Mn2SO4 (Pnma)

The starting structure is that of Cu2SeO4 (P21/c), with Cu replaced by Mn, and Se replaced by S.

Method
VASP relaxed the atoms and the lattice in PBE+U, with PBE PAW potentials (O, S, Mn_pv), a 520 eV cutoff, Gaussian smearing of 0.05 eV, U = 3.9 eV on Mn d and 4×4×4 k-points along the computed cell's own vectors. r2SCAN was run once at that geometry, with no U, from the same starting spins. The spins are collinear and spin–orbit coupling is left out, so no moment has an orbital part. An atom's moment is the part within a sphere round it, so the atoms' moments needn't add up to the cell's. In a test, such moments on V to Ni lay typically 0.2 to 0.4 μB from measured ordered moments. In a test, a search of spin orders like the one below ended with antiparallel spins for three in four known antiferromagnets, and with parallel ones for seven in eight ferromagnets.

Computing times, on virtual CPUs of a shared Intel Xeon server
Method | k-points | Work | Runs | Total CPU time
PBE+U (VASP) | 4×4×4 | 1 cell of 28 atoms, relaxed | 7 | 11 h
r2SCAN (VASP) | 4×4×4 | 1 cell of 28 atoms, fixed geometry | 1 | 4.2 h
A total includes any relaxation, mostly from another method's geometry, and further runs for band edges, spin states, other properties or references, whose cells and meshes can differ.

The PBE+U formation energy is against the pure elements, each relaxed by the same method but with no U on Mn. It includes the fitted corrections of Wang et al. (2021) that the Materials Project uses: −0.687 eV for each O and −1.668 eV for each Mn. In a test on known compounds, such values lay typically 0.05 eV per atom from measured enthalpies, and over 0.18 in one case of ten. It doesn't show whether the crystal is stable against other compounds.

Structure
The crystal is orthorhombic, Pnma (No. 62), with a = 6.747 Å, b = 6.995 Å, c = 8.586 Å. These and the sites are of the conventional cell, and the computed one has 28 atoms.

Element | Site | Position | Spin moment in PBE+U (μB) | Spin moment in r2SCAN (μB)
O | 8d | 0.2336, 0.0739, 0.6449 | 0.00 | −0.01
O | 4c | 0.0843, 1/4, 0.4267 | 0.02 | 0.03
O | 4c | 0.0277, 1/4, 0.1094 | 0.00 | 0.00
S | 4c | 0.0995, 1/4, 0.6073 | 0.00 | 0.00
Mn | 4c | 0.3105, 1/4, 0.2142 | 4.62 | 4.53
Mn | 4a | 0, 0, 0 | −4.58 | −4.48

Results
Property | Method and value
Net spin moment of the 28-atom cell | PBE+U gives 0.00 μB, r2SCAN gives 0.00 μB
Formation energy | PBE+U gives −1.846 eV/atom
Volume | PBE+U gives 14.47 Å³ per atom

In PBE+U the state given has antiparallel spins that cancel, and a gap at the computed k-points. Its spins started with sizes of 5 μB on Mn. The crystal was first relaxed from a start with parallel spins, and two other patterns of signs were then tried at that geometry. The lower lay 37 meV per atom of Mn below the first state, so it was relaxed in its turn and is the one given. The first had parallel spins, with a net moment of 40.00 μB for this cell. An order that wasn't tried may lie lower. The relaxation kept the symmetry of the atoms and their starting spins. Any distortions of under 0.02 Å were then averaged out. The crystal started in the space group P21/c and ended in Pnma. That change may belong to this one state at 0 K, and need not be seen in a sample.